Relaxed structures: AuAgF6

In AuAgF6, every Ag atom was replaced by Li or Cu. Each began in the structure of AuAgF6, and the atoms and the lattice relaxed within its symmetry.

AuAgF6 (R-3), relaxed in PBEsol (doubtful: two programs disagree under PBEsol):
{"group": "R-3", "cell": {"a": 5.694, "c": 14.394}, "sites": [["Ag", "3a", 0, 0, 0], ["Au", "3b", 0, 0, 0.5], ["F", "18f", 0.0204, 0.4344, 0.2455]]}

AuAgF6 (R-3), relaxed in r2SCAN+SOC:
{"group": "R-3", "cell": {"a": 5.674, "c": 14.563}, "sites": [["Ag", "3a", 0, 0, 0], ["Au", "3b", 0, 0, 0.5], ["F", "18f", 0.0237, 0.4292, 0.2444]]}

AuLiF6 (R-3), relaxed in r2SCAN+SOC:
{"group": "R-3", "cell": {"a": 4.966, "c": 13.649}, "sites": [["Au", "3b", 0, 0, 0.5], ["F", "18f", 0.0124, 0.3625, 0.248], ["Li", "3a", 0, 0, 0]]}

AuCuF6 (R-3), relaxed in r2SCAN+SOC:
{"group": "R-3", "cell": {"a": 5.33, "c": 13.708}, "sites": [["Au", "3b", 0, 0, 0.5], ["Cu", "3a", 0, 0, 0], ["F", "18f", 0.0046, 0.5917, 0.7487]]}

AuLiF6 (R-3), held on the lattice of AuAgF6, relaxed in r2SCAN (doubtful: two programs disagree under PBEsol):
{"group": "R-3", "cell": {"a": 5.673, "c": 14.541}, "sites": [["Au", "3b", 0, 0, 0.5], ["F", "18f", 0.0209, 0.4619, 0.243], ["Li", "3a", 0, 0, 0]]}

AuLiF6 (R-3), held on the lattice of AuAgF6, relaxed in PBEsol (doubtful: two programs disagree under PBEsol):
{"group": "R-3", "cell": {"a": 5.694, "c": 14.391}, "sites": [["Au", "3b", 0, 0, 0.5], ["F", "18f", 0.0234, 0.5685, 0.2436], ["Li", "3a", 0, 0, 0]]}

AuLiF6 (R-3), held on the lattice of AuAgF6, relaxed in r2SCAN+SOC:
{"group": "R-3", "cell": {"a": 5.669, "c": 14.566}, "sites": [["Au", "3b", 0, 0, 0.5], ["F", "18f", 0.0204, 0.557, 0.2429], ["Li", "3a", 0, 0, 0]]}
